CaAgCdSi2 (I-4m2)

This crystal was built from CaAgZnSi2 (I-4m2) by replacing Zn by Cd.

How was it computed?
The geometry is from r2SCAN (our DFT code, 500 eV cutoff) under symmetry constraints. Values from the hybrid HSE06 (our DFT code), PBEsol (our DFT code) and the machine-learned potential MACE-MPA-0 follow a separate relaxation.

Computing times, on virtual CPUs of a shared AMD EPYC server
Method | k-points | One run
r2SCAN (our DFT code) | 9×9×9 | 55 s on 1 CPU
r2SCAN (VASP) | 9×9×9 | not given
PBEsol (our DFT code) | 9×9×9 | 35 s on 1 CPU
SCAN (GPAW) | 9×9×9 | not given
mBEEF (VASP) | 9×9×9 | not given
HSE06 (our DFT code) | 7×7×7 | 68 s on 4 CPUs
HISS (our DFT code) | 7×7×7 | 87 s on 4 CPUs
MACE-MPA-0 | n/a | under 1 s on 1 CPU
One run is the wall time to compute the 5-atom cell from scratch, at fixed geometry with those k-points, plus any analysis of its bands, orbitals and charges, which differs between methods.

HSE06 tends to make a metal's bands too wide and its moments too large, so a GGA is often nearer to measurement. The density of states is a broadened average over interpolated bands, and can be 20% or more from the value at the Fermi level itself.

Where are the atoms?
The crystal is tetragonal (I-4m2). Its primitive cell in extended XYZ format, in Å:
5
Lattice="0 -4.2935 0 -4.2935 0 0 2.1468 -2.1468 -5.4496" pbc="T T T"
Si -2.147 -2.147 -1.148
Si 0 -4.294 -4.302
Ca 0 0 0
Cd -2.147 -4.294 -2.725
Ag 0 -2.147 -2.725

What does the calculation predict?
Property | r2SCAN | HSE06 | PBEsol | MACE-MPA-0
Formation energy (eV/atom) | −0.276 | −0.241 | −0.300 | −0.240
Volume per atom (Å³) | 20.09 | 20.26 | 19.51 | 20.46
Bulk modulus (GPa) | n/a | 70 | 78 | 68
Density of states at E_F (states/eV per atom) | 0.17 | 0.15 | 0.19 | n/a
Shear modulus (GPa) | n/a | n/a | 44 | 29
Debye temperature from elasticity (K) | n/a | n/a | 350 | 291
Highest phonon at Γ (cm⁻¹) | 467 | 472 | 466 | 428

It has no band gap in r2SCAN. It has none in HSE06 or HISS either.

What is known of its stability?
At 0 K, r2SCAN finds no imaginary vibration at the zone centre.